Relaxed structures: Cd3Zn2S3Te2

One point defect at a time was put into Cd3Zn2S3Te2: Zn vacancy; Cd vacancy (next to 4 S). The perfect cell has 30 atoms. Its lattice was held, and the atoms relaxed.

Cd3Zn2S3Te2 (I-4m2), relaxed in r2SCAN:
{"group": "I-4m2", "cell": {"a": 4.214, "c": 29.882}, "sites": [["Cd", "2a", 0, 0, 0], ["Cd", "4e", 0, 0, 0.4031], ["S", "2d", 0, 0.5, 0.75], ["S", "4f", 0, 0.5, 0.5483], ["Te", "4f", 0, 0.5, 0.1579], ["Zn", "4e", 0, 0, 0.2098]]}

Cd3Zn2S3Te2 (I-4m2), relaxed in r2SCAN+rVV10:
{"group": "I-4m2", "cell": {"a": 4.193, "c": 29.726}, "sites": [["Cd", "2a", 0, 0, 0], ["Cd", "4e", 0, 0, 0.4032], ["S", "2d", 0, 0.5, 0.75], ["S", "4f", 0, 0.5, 0.5483], ["Te", "4f", 0, 0.5, 0.158], ["Zn", "4e", 0, 0, 0.2099]]}

A neutral Zn vacancy in Cd3Zn2S3Te2 (I-4m2), 30-atom cell, relaxed in r2SCAN:
29
Lattice="4.2138 4.2138 0 8.4276 -4.2138 0 2.1069 2.1069 -14.9408" pbc="T T T"
S 6.332 0.008 -13.5
S 10.534 0 -13.486
S 6.31 4.206 -13.5
Cd 8.428 4.214 -12.065
Cd 8.429 0.051 -12.025
Cd 4.212 4.163 -12.025
Te 4.211 2.063 -10.159
Te 12.641 2.107 -10.247
Te 8.43 2.151 -10.159
Zn 2.065 2.011 -8.605
Zn 10.576 2.203 -8.605
Zn 6.321 2.107 -8.523
S 10.534 0 -7.488
S 6.502 0.017 -7.432
S 6.139 4.197 -7.432
Zn 8.498 0.076 -6.288
Zn 4.143 4.137 -6.288
Te 4.225 1.867 -4.839
Te 8.416 2.347 -4.839
Te 8.428 -2.107 -4.7
Cd 6.321 2.107 -2.961
Cd 6.222 -2.104 -2.921
Cd 2.205 2.104 -2.921
S 2.095 -0.012 -1.458
S 6.333 0.012 -1.458
S 10.534 0 -1.467
Cd 8.42 -4.208 -0.007
Cd 4.214 0 -0.032
Cd 8.435 -0.006 -0.007

A neutral Zn vacancy in Cd3Zn2S3Te2 (I-4m2), 30-atom cell, relaxed in PBEsol:
29
Lattice="4.177 4.177 0 8.3541 -4.177 0 2.0885 2.0885 -14.8135" pbc="T T T"
S 6.277 0.005 -13.387
S 10.443 0 -13.373
S 6.254 4.172 -13.387
Cd 8.354 4.177 -11.962
Cd 8.356 0.048 -11.925
Cd 4.175 4.129 -11.925
Te 12.531 2.089 -10.152
Te 4.177 2.049 -10.069
Te 8.354 2.128 -10.069
Zn 2.048 1.992 -8.519
Zn 10.483 2.185 -8.519
Zn 6.266 2.089 -8.441
S 10.443 0 -7.416
S 6.419 0.019 -7.333
S 6.112 4.159 -7.333
Zn 8.423 0.085 -6.216
Zn 4.109 4.092 -6.216
Te 4.2 1.79 -4.825
Te 8.331 2.387 -4.825
Te 8.354 -2.089 -4.654
Cd 6.149 -2.079 -2.912
Cd 2.205 2.079 -2.912
Cd 6.266 2.089 -2.945
S 2.077 -0.014 -1.453
S 6.277 0.014 -1.453
S 10.443 0 -1.476
Cd 4.177 0 -0.035
Cd 8.366 -0.008 -0.017
Cd 12.519 0.008 -0.017

A neutral Zn vacancy in Cd3Zn2S3Te2 (I-4m2), 30-atom cell, relaxed in r2SCAN+rVV10:
29
Lattice="4.1931 4.1931 0 8.3862 -4.1931 0 2.0966 2.0966 -14.8632" pbc="T T T"
S 6.301 0.006 -13.432
S 10.483 0 -13.415
S 6.278 4.187 -13.432
Cd 8.387 0.051 -11.959
Cd 4.193 4.142 -11.959
Cd 8.386 4.193 -12.001
Te 12.579 2.097 -10.184
Te 4.194 2.054 -10.099
Te 8.385 2.14 -10.099
Zn 2.058 2.002 -8.549
Zn 6.29 2.097 -8.464
Zn 10.521 2.191 -8.549
S 6.449 0.015 -7.371
S 10.483 0 -7.444
S 6.13 4.179 -7.371
Zn 8.452 0.076 -6.248
Zn 4.127 4.117 -6.248
Te 4.21 1.826 -4.841
Te 8.369 2.367 -4.841
Te 8.386 -2.097 -4.67
Cd 6.29 2.097 -2.961
Cd 6.175 -2.091 -2.917
Cd 2.211 2.091 -2.917
S 2.084 -0.015 -1.458
S 6.302 0.015 -1.458
S 10.483 0 -1.471
Cd 8.377 -4.184 -0.012
Cd 4.193 0 -0.036
Cd 8.395 -0.009 -0.012

A neutral Cd vacancy (next to 4 S) in Cd3Zn2S3Te2 (I-4m2), 30-atom cell, relaxed in r2SCAN:
{"group": "F222", "cell": {"a": 5.959, "b": 17.878, "c": 29.882}, "sites": [["Cd", "8f", 0, 0.1634, 0.5], ["Cd", "8g", 0, 0, 0.4107], ["Cd", "16k", 0.0074, 0.164, 0.0925], ["S", "4d", 0.25, 0.25, 0.75], ["S", "8h", 0.25, 0.25, 0.5486], ["S", "8i", 0.25, 0.0834, 0.25], ["S", "16k", 0.2444, 0.0821, 0.0461], ["Te", "8h", 0.25, 0.25, 0.1576], ["Te", "16k", 0.2472, 0.0826, 0.6571], ["Zn", "8g", 0, 0, 0.2092], ["Zn", "16k", 0.0005, 0.1664, 0.7095]]}

A neutral Cd vacancy (next to 4 S) in Cd3Zn2S3Te2 (I-4m2), 30-atom cell, relaxed in PBEsol:
{"group": "F222", "cell": {"a": 5.907, "b": 17.722, "c": 29.627}, "sites": [["Cd", "8h", 0.25, 0.25, 0.661], ["Cd", "8i", 0.25, 0.0867, 0.75], ["Cd", "16k", 0.2413, 0.0863, 0.3423], ["S", "4a", 0, 0, 0], ["S", "8f", 0, 0.1666, 0.5], ["S", "8g", 0, 0, 0.2015], ["S", "16k", 0.0084, 0.1691, 0.2952], ["Te", "8g", 0, 0, 0.4071], ["Te", "16k", 0.0032, 0.1675, 0.9066], ["Zn", "8h", 0.25, 0.25, 0.041], ["Zn", "16k", 0.2493, 0.0836, 0.9594]]}

A neutral Cd vacancy (next to 4 S) in Cd3Zn2S3Te2 (I-4m2), 30-atom cell, relaxed in r2SCAN+rVV10:
{"group": "F222", "cell": {"a": 5.93, "b": 17.79, "c": 29.726}, "sites": [["Cd", "8f", 0, 0.1629, 0], ["Cd", "8g", 0, 0, 0.0884], ["Cd", "16k", 0.0084, 0.1632, 0.5921], ["S", "4c", 0.25, 0.25, 0.25], ["S", "8h", 0.25, 0.25, 0.0485], ["S", "8i", 0.25, 0.0835, 0.75], ["S", "16k", 0.239, 0.0802, 0.5447], ["Te", "8h", 0.25, 0.25, 0.6571], ["Te", "16k", 0.2461, 0.0823, 0.1567], ["Zn", "8g", 0, 0, 0.2909], ["Zn", "16k", 0.0006, 0.1665, 0.2094]]}
